Relaxed structures: ZrTi2Al5

In ZrTi2Al5, one Al atom in 25 (next to 8 Al and 4 Zr) was replaced by Si, Ge or Sn. All runs used one cell of 40 atoms, in which the atoms and the lattice relaxed.

ZrTi2Al5 (I4/mmm), relaxed in PBEsol:
{"group": "I4/mmm", "cell": {"a": 3.982, "c": 16.525}, "sites": [["Al", "2b", 0, 0, 0.5], ["Al", "8g", 0, 0.5, 0.1301], ["Ti", "4e", 0, 0, 0.243], ["Zr", "2a", 0, 0, 0]]}

ZrTi2Al5 (I4/mmm), relaxed in r2SCAN+SOC:
{"group": "I4/mmm", "cell": {"a": 4.0, "c": 16.608}, "sites": [["Al", "2b", 0, 0, 0.5], ["Al", "8g", 0, 0.5, 0.1299], ["Ti", "4e", 0, 0, 0.2429], ["Zr", "2a", 0, 0, 0]]}

Si substituting for Al (next to 8 Al and 4 Zr) in ZrTi2Al5 (I4/mmm), 1 in 25, relaxed in r2SCAN:
{"group": "I4/m", "cell": {"a": 8.921, "c": 16.628}, "sites": [["Al", "8g", 0, 0.5, 0.1296], ["Al", "8h", 0.0984, 0.3005, 0.5], ["Al", "16i", 0.1001, 0.7996, 0.1312], ["Al", "16i", 0.1004, 0.7995, 0.3705], ["Si", "2a", 0, 0, 0], ["Ti", "4e", 0, 0, 0.2573], ["Ti", "16i", 0.0999, 0.3001, 0.2432], ["Zr", "2b", 0, 0, 0.5], ["Zr", "8h", 0.0979, 0.2931, 0]]}

Si substituting for Al (next to 8 Al and 4 Zr) in ZrTi2Al5 (I4/mmm), 1 in 25, relaxed in PBEsol:
{"group": "I4/m", "cell": {"a": 8.879, "c": 16.541}, "sites": [["Al", "8g", 0, 0.5, 0.1298], ["Al", "8h", 0.0983, 0.3005, 0.5], ["Al", "16i", 0.0999, 0.7999, 0.1313], ["Al", "16i", 0.1005, 0.7995, 0.3703], ["Si", "2a", 0, 0, 0], ["Ti", "4e", 0, 0, 0.2572], ["Ti", "16i", 0.0999, 0.3001, 0.2433], ["Zr", "2b", 0, 0, 0.5], ["Zr", "8h", 0.098, 0.2931, 0]]}

Si substituting for Al (next to 8 Al and 4 Zr) in ZrTi2Al5 (I4/mmm), 1 in 25, relaxed in r2SCAN+SOC:
{"group": "I4/m", "cell": {"a": 8.919, "c": 16.635}, "sites": [["Al", "8g", 0, 0.5, 0.1296], ["Al", "8h", 0.0984, 0.3005, 0.5], ["Al", "16i", 0.1001, 0.7996, 0.1312], ["Al", "16i", 0.1004, 0.7995, 0.3704], ["Si", "2a", 0, 0, 0], ["Ti", "4e", 0, 0, 0.2572], ["Ti", "16i", 0.0999, 0.3001, 0.2433], ["Zr", "2b", 0, 0, 0.5], ["Zr", "8h", 0.0979, 0.2931, 0]]}

Ge substituting for Al (next to 8 Al and 4 Zr) in ZrTi2Al5 (I4/mmm), 1 in 25, relaxed in r2SCAN:
{"group": "I4/m", "cell": {"a": 8.936, "c": 16.638}, "sites": [["Al", "8g", 0, 0.5, 0.1297], ["Al", "8h", 0.0991, 0.3002, 0.5], ["Al", "16i", 0.0999, 0.7995, 0.3703], ["Al", "16i", 0.101, 0.7981, 0.1318], ["Ge", "2a", 0, 0, 0], ["Ti", "4e", 0, 0, 0.2571], ["Ti", "16i", 0.0998, 0.3001, 0.2432], ["Zr", "2b", 0, 0, 0.5], ["Zr", "8h", 0.0983, 0.295, 0]]}

Ge substituting for Al (next to 8 Al and 4 Zr) in ZrTi2Al5 (I4/mmm), 1 in 25, relaxed in PBEsol:
{"group": "I4/m", "cell": {"a": 8.894, "c": 16.551}, "sites": [["Al", "8g", 0, 0.5, 0.1299], ["Al", "8h", 0.099, 0.3002, 0.5], ["Al", "16i", 0.0999, 0.7996, 0.3701], ["Al", "16i", 0.1007, 0.7985, 0.1318], ["Ge", "2a", 0, 0, 0], ["Ti", "4e", 0, 0, 0.2569], ["Ti", "16i", 0.0999, 0.3001, 0.2433], ["Zr", "2b", 0, 0, 0.5], ["Zr", "8h", 0.0984, 0.295, 0]]}

Ge substituting for Al (next to 8 Al and 4 Zr) in ZrTi2Al5 (I4/mmm), 1 in 25, relaxed in r2SCAN+SOC:
{"group": "I4/m", "cell": {"a": 8.934, "c": 16.646}, "sites": [["Al", "8g", 0, 0.5, 0.1297], ["Al", "8h", 0.0991, 0.3001, 0.5], ["Al", "16i", 0.0999, 0.7995, 0.3702], ["Al", "16i", 0.101, 0.7981, 0.1318], ["Ge", "2a", 0, 0, 0], ["Ti", "4e", 0, 0, 0.257], ["Ti", "16i", 0.0998, 0.3001, 0.2433], ["Zr", "2b", 0, 0, 0.5], ["Zr", "8h", 0.0983, 0.295, 0]]}

Sn substituting for Al (next to 8 Al and 4 Zr) in ZrTi2Al5 (I4/mmm), 1 in 25, relaxed in r2SCAN:
{"group": "I4/m", "cell": {"a": 8.987, "c": 16.64}, "sites": [["Al", "8g", 0, 0.5, 0.1303], ["Al", "8h", 0.101, 0.2988, 0.5], ["Al", "16i", 0.0987, 0.8, 0.3696], ["Al", "16i", 0.1026, 0.7955, 0.1322], ["Sn", "2a", 0, 0, 0], ["Ti", "4e", 0, 0, 0.2564], ["Ti", "16i", 0.0998, 0.3001, 0.2429], ["Zr", "2b", 0, 0, 0.5], ["Zr", "8h", 0.1003, 0.303, 0]]}

Sn substituting for Al (next to 8 Al and 4 Zr) in ZrTi2Al5 (I4/mmm), 1 in 25, relaxed in PBEsol:
{"group": "I4/m", "cell": {"a": 8.944, "c": 16.555}, "sites": [["Al", "8g", 0, 0.5, 0.1305], ["Al", "8h", 0.1011, 0.2989, 0.5], ["Al", "16i", 0.0987, 0.8, 0.3694], ["Al", "16i", 0.1025, 0.7959, 0.1323], ["Sn", "2a", 0, 0, 0], ["Ti", "4e", 0, 0, 0.2563], ["Ti", "16i", 0.0998, 0.3001, 0.243], ["Zr", "2b", 0, 0, 0.5], ["Zr", "8h", 0.1003, 0.3031, 0]]}

Sn substituting for Al (next to 8 Al and 4 Zr) in ZrTi2Al5 (I4/mmm), 1 in 25, relaxed in r2SCAN+SOC:
{"group": "I4/m", "cell": {"a": 8.985, "c": 16.649}, "sites": [["Al", "8g", 0, 0.5, 0.1304], ["Al", "8h", 0.101, 0.2988, 0.5], ["Al", "16i", 0.0987, 0.8, 0.3695], ["Al", "16i", 0.1026, 0.7956, 0.1323], ["Sn", "2a", 0, 0, 0], ["Ti", "4e", 0, 0, 0.2563], ["Ti", "16i", 0.0997, 0.3001, 0.243], ["Zr", "2b", 0, 0, 0.5], ["Zr", "8h", 0.1003, 0.303, 0]]}
